Relaxed structures: MnI2

Hydrostatic pressure was applied to MnI2. The atoms and the lattice relaxed at each pressure.

MnI2 (P-3m1), spin-polarized, not the ground state, relaxed in rev-vdW-DF2 (VASP):
{"group": "P-3m1", "cell": {"a": 4.101, "c": 6.775}, "sites": [["I", "2d", "1/3", "2/3", 0.2447], ["Mn", "1a", 0, 0, 0]]}

MnI2 (P-3m1), at 2 GPa, spin-polarized, not the ground state, relaxed in rev-vdW-DF2 (VASP):
{"group": "P-3m1", "cell": {"a": 4.023, "c": 6.498}, "sites": [["I", "2d", "1/3", "2/3", 0.2554], ["Mn", "1a", 0, 0, 0]]}

MnI2 (P-3m1), at 4 GPa, spin-polarized, not the ground state, relaxed in rev-vdW-DF2 (VASP):
{"group": "P-3m1", "cell": {"a": 3.961, "c": 6.356}, "sites": [["I", "2d", "1/3", "2/3", 0.261], ["Mn", "1a", 0, 0, 0]]}

MnI2 (P-3m1), at 6 GPa, spin-polarized, not the ground state, relaxed in rev-vdW-DF2 (VASP):
{"group": "P-3m1", "cell": {"a": 3.908, "c": 6.263}, "sites": [["I", "2d", "1/3", "2/3", 0.2648], ["Mn", "1a", 0, 0, 0]]}

MnI2 (P-3m1), at 8 GPa, spin-polarized, not the ground state, relaxed in rev-vdW-DF2 (VASP):
{"group": "P-3m1", "cell": {"a": 3.86, "c": 6.195}, "sites": [["I", "2d", "1/3", "2/3", 0.2677], ["Mn", "1a", 0, 0, 0]]}
